Relaxed structures: MgCdZn4O6

One point defect at a time was put into MgCdZn4O6: Zn vacancy (site 1 of 2); Cu interstitial. The perfect cell has 24 atoms. Its lattice was held, and the atoms relaxed.

MgCdZn4O6 (R3), relaxed in LDA (VASP):
{"group": "R3", "cell": {"a": 5.655, "c": 15.683}, "sites": [["Cd", "3a", 0, 0, 0.3377], ["Mg", "3a", 0, 0, 0.6621], ["O", "3a", 0, 0, 0.1992], ["O", "3a", 0, 0, 0.5355], ["O", "3a", 0, 0, 0.8762], ["O", "9b", 0.0053, 0.6382, 0.3757], ["Zn", "3a", 0, 0, 0.0022], ["Zn", "9b", 0.0024, 0.6735, 0.8331]]}

A neutral Zn vacancy (site 1 of 2) in MgCdZn4O6 (R3), 24-atom cell, spin-polarized, relaxed in LDA (VASP):
23
Lattice="-5.6553 0 0 -2.8277 -4.8977 0 -2.8277 -1.6326 10.4554" pbc="T T T"
Mg -2.877 -1.629 0.129
O -8.522 -4.92 1.976
O -5.655 -3.259 2.03
O -2.853 -1.591 2.106
Zn -7.552 -3.285 2.545
Zn -4.712 -4.85 2.635
Zn -4.764 -1.626 2.61
O -7.464 -3.384 4.488
O -4.866 -1.576 4.531
O -4.601 -4.703 4.575
Zn -5.666 -3.214 5.187
Cd -2.8 -1.58 5.196
Mg -8.452 -4.854 5.307
O -5.758 -3 7.07
O -8.066 -4.936 7.217
O -2.911 -1.964 7.27
Zn -7.415 -3.303 7.891
Zn -4.657 -1.709 7.874
O -7.464 -3.138 9.817
O -4.68 -1.832 9.803
O -4.971 -4.912 10.079
Cd -8.57 -4.918 10.246
Zn -2.882 -1.67 10.442

A neutral Cu interstitial in MgCdZn4O6 (R3), 24-atom cell, relaxed in LDA (VASP):
25
Lattice="-5.6553 0 0 -2.8277 -4.8977 0 -2.8277 -1.6326 10.4554" pbc="T T T"
Mg -2.949 -1.643 0.083
O -8.574 -4.887 1.953
O -5.663 -3.197 2.101
O -2.889 -1.656 2.051
Zn -7.556 -3.302 2.504
Zn -4.818 -4.886 2.558
Zn -4.77 -1.545 2.655
O -7.257 -3.653 4.478
O -5.041 -4.908 4.578
Cu -8.936 -4.502 4.589
O -4.847 -1.369 4.642
Zn -5.44 -3.065 5.119
Cd -2.706 -2.007 5.093
Mg -6.981 -4.934 6.057
O -5.913 -3.359 7.067
O -3.121 -1.464 7.213
O -8.513 -4.867 7.363
Zn -4.757 -4.854 7.84
Zn -7.78 -3.072 7.902
Zn -4.998 -1.783 7.937
O -4.989 -4.851 9.763
O -7.532 -3.043 9.788
O -4.763 -1.812 9.83
Zn -5.776 -6.478 10.447
Cd -8.567 -4.851 10.369
